La3Tl3Se2STe3 (Cm)

La3Tl3Se2STe3 was modelled from LaTlSeTe (R3m) by replacing 33.3% of the Se by S in an ordered pattern.

The geometry is from r2SCAN (our DFT code, 500 eV cutoff) under symmetry constraints. Single-point runs followed with the hybrid HSE06 (our DFT code). Values from PBEsol (our DFT code) follow a separate relaxation.

Computing times, on virtual CPUs of a shared AMD EPYC server
Method | k-points | One run
r2SCAN (our DFT code) | 4×4×3 | 2.3 min on 1 CPU
PBEsol (our DFT code) | 4×4×3 | 71 s on 1 CPU
MS0 (VASP) | 4×4×3 | not given
PBE0 (our DFT code) | 2×2×2 | 82 s on 1 CPU
HSE06 (our DFT code) | 2×2×2 | 73 s on 1 CPU
One run is the wall time to compute the 12-atom cell from scratch, at fixed geometry with those k-points, plus any analysis of its bands, orbitals and charges, which differs between methods.

Spin-orbit coupling is left out of the properties listed below, though the crystal holds Te and Tl. The formation energy's elemental references include the S8 molecule.

The crystal is monoclinic (Cm). Its primitive cell in extended XYZ format, in Å:
12
Lattice="6.7813 3.9154 -0.001 -6.781 3.915 0.0021 -2.2621 1.306 7.8727" pbc="T T T"
S -2.254 3.911 5.445
Se 2.253 3.91 5.628
Se -6.781 3.924 5.63
Te -4.526 5.223 2.194
Te 0.018 5.248 2.194
Te 4.506 5.191 2.193
La -2.26 6.48 4.157
La -4.482 2.632 4.157
La -0.04 2.633 4.137
Tl 0.001 0.016 0.026
Tl -2.252 3.91 0.05
Tl 2.247 3.907 0.026

Band gap (eV): r2SCAN gives 1.76, HSE06 gives 1.96, PBEsol gives 1.23
Formation energy (eV/atom): r2SCAN gives −1.523, PBEsol gives −1.256
Volume per atom (Å³): r2SCAN gives 34.83, PBEsol gives 32.93
Mean static permittivity: r2SCAN gives 19.7, PBEsol gives 20.2
Bulk modulus (GPa): PBEsol gives 34

In r2SCAN the gap is indirect; the valence edge is mainly Te p, Se p and Tl s; the conduction edge is mainly La d. PBE0 typically makes a semiconductor's gap 0.5 eV too wide. The hybrid PBE0 in our DFT code disagrees on the band gap, giving 2.61 eV. PBEsol in the program GPAW has no result, as it didn't converge within the allowed steps.

At 0 K, r2SCAN finds no imaginary vibration at the zone centre.